Computed properties of Mg10TlGa (C2)

Mg10TlGa was modelled from Mg10TlIn (C2; itself made from Mg5In by substitution) by replacing In by Ga.

How was it computed?
The geometry is from r2SCAN (VASP, 450 eV cutoff) under symmetry constraints. Values from PBE (VASP) and the machine-learned potential PET-MAD-S 1.6 follow a separate relaxation.

Computing times, on virtual CPUs of a shared server
Method | k-points | One run
r2SCAN (VASP) | 6×6×3 | 3.4 min on 2 CPUs
PBE (VASP) | 6×6×3 | 2.9 min on 1 CPU
revTPSS (VASP) | 6×6×3 | 12 min on 1 CPU
PET-MAD-S 1.6 | n/a | 1.1 s on 1 CPU
One run is the wall time to compute the 12-atom cell from scratch, at fixed geometry with those k-points, plus any analysis of its bands, orbitals and charges, which differs between methods.

The density of states is a broadened average over interpolated bands, and can be 20% or more from the value at the Fermi level itself.

Where are the atoms?
data_Mg10TlGa
_symmetry_space_group_name_H-M 'C2'
_symmetry_Int_Tables_number 5
_cell_length_a 10.698
_cell_length_b 5.462
_cell_length_c 9.416
_cell_angle_alpha 90
_cell_angle_beta 108.16
_cell_angle_gamma 90
loop_
_atom_site_label
_atom_site_fract_x
_atom_site_fract_y
_atom_site_fract_z
Mg1 0.2441 0.8355 0.244
Mg2 0.2481 0.3252 0.0797
Mg3 0.251 0.3359 0.4176
Mg4 0.4985 0.0006 0.1615
Mg5 0.0011 0.0038 0.6753
Ga1 0 0.9977 0
Tl1 0 0.5001 0.5

What is known of its stability?
At 0 K, PET-MAD-S 1.6 finds no imaginary vibration in a supercell of 48 atoms.

What does the calculation predict?
Property | Method and value
Formation energy (eV/atom) | r2SCAN gives −0.024, PBE gives −0.027, PET-MAD-S 1.6 gives −0.022
Volume per atom (Å³) | r2SCAN gives 21.78, PBE gives 22.46, PET-MAD-S 1.6 gives 22.09
Bulk modulus (GPa) | PET-MAD-S 1.6 gives 37
Density of states within 0.4 eV of E_F (states/eV per atom) | r2SCAN gives 0.35, PBE gives 0.40

It has no band gap in r2SCAN.